Crystal record: MgCdO2 (C2/c)

This crystal was derived from MgHgO2 (C2/c) by replacing Hg by Cd.

We optimised the atoms and lattice with plane-wave PBEsol in VASP, keeping the symmetry. We then ran the hybrid HSE06 (VASP) on the result. For comparison we relaxed it with the machine-learned potential SevenNet-l3i5 and r2SCAN (VASP).

Computing times, on virtual CPUs of a shared AMD EPYC server
Method | k-points | One run
PBEsol (VASP) | 7×4×7 | 59 s on 1 CPU
OFR2 (VASP) | 7×4×7 | 87 s on 1 CPU
r2SCAN (VASP) | 7×4×7 | 2.5 min on 2 CPUs
DD-RSH-CAM (VASP) | 4×3×4 | 4 min on 12 CPUs
HSE06 (VASP) | 5×3×5 | 5.6 min on 16 CPUs
SevenNet-l3i5 | n/a | under 1 s on 1 CPU
One run is the wall time to compute the 8-atom cell from scratch, at fixed geometry with those k-points, plus any analysis of its bands, orbitals and charges, which differs between methods. One run of DD-RSH-CAM (VASP) leaves out the run for its permittivity. Semilocal runs correct the energies, forces and stresses of HSE06 (VASP) for a coarse k-mesh, and a single run's time leaves them out.

The cell's proportions changed by 38% as it relaxed. A machine-learned potential finds that this structure, once disturbed, distorts and gains at least 152 meV per atom. The HSE06 k-mesh is coarse, which can put its gap about 0.05 eV off.

Property | PBEsol | HSE06 | SevenNet-l3i5 | r2SCAN
Band gap (eV) | 1.16 | 2.53 | n/a | 1.61
Formation energy (eV/atom) | −1.739 | n/a | −1.665 | −1.908
Volume per atom (Å³) | 11.77 | n/a | 12.12 | 11.73
Harmonic-mean electron mass (m_e) | 0.249 | n/a | n/a | 0.274
Highest TO phonon at Γ (cm⁻¹) | 551 | n/a | 529 | 566

In PBEsol the gap is indirect; the valence edge is mainly O p; the conduction edge is mainly O p, Cd s and O s. The hybrid DD-RSH-CAM in the program VASP disagrees on the band gap, giving 3.27 eV.

At 0 K, PBEsol finds it unstable against strain.

The crystal is monoclinic, C2/c (No. 15), with a = 11.421 Å, b = 3.069 Å, c = 5.588 Å, β = 106.0°. Its sites are O 8f (0.1468, 0.253, 0.287); Mg 4c (1/4, 1/4, 0); Cd 4a (0, 0, 0). Mg has 6 O at 2.09 to 2.24 Å; Cd has 4 O at 2.12 to 2.43 Å.